Computed properties of CaAu2ZrSn2 (R3m)

The starting structure is that of TmAuSn (F-43m), with Tm replaced by equal parts of Ca and Zr in one ordered arrangement.

Structure relaxed by PBE in the program VASP. Relaxed separately: the machine-learned potential SevenNet-l3i5.

Computing times, on virtual CPUs of a shared server
Method | k-points | One run
PBE (VASP) | 9×9×9 | 5.2 min on 1 CPU
SevenNet-l3i5 | n/a | under 1 s on 1 CPU
One run is the wall time to compute the 6-atom cell from scratch, at fixed geometry with those k-points, plus any analysis of its bands, orbitals and charges, which differs between methods.

The crystal is trigonal, R3m (No. 160, hexagonal axes), with a = 4.678 Å, c = 23.275 Å. Its sites are Ca 3a (0, 0, 0.2509); Zr 3a (0, 0, 0.7509); Sn 3a (0, 0, 0.0007), 3a (0, 0, 0.4987); Au 3a (0, 0, 0.3792), 3a (0, 0, 0.8696).

Method | Band gap (eV) | Formation energy (eV/atom) | Volume per atom (Å³) | Bulk modulus (GPa)
PBE | 0.10 | −0.638 | 24.50 | n/a
SevenNet-l3i5 | n/a | −0.654 | 24.64 | 67

At 0 K, SevenNet-l3i5 finds no imaginary vibration in a supercell of 48 atoms.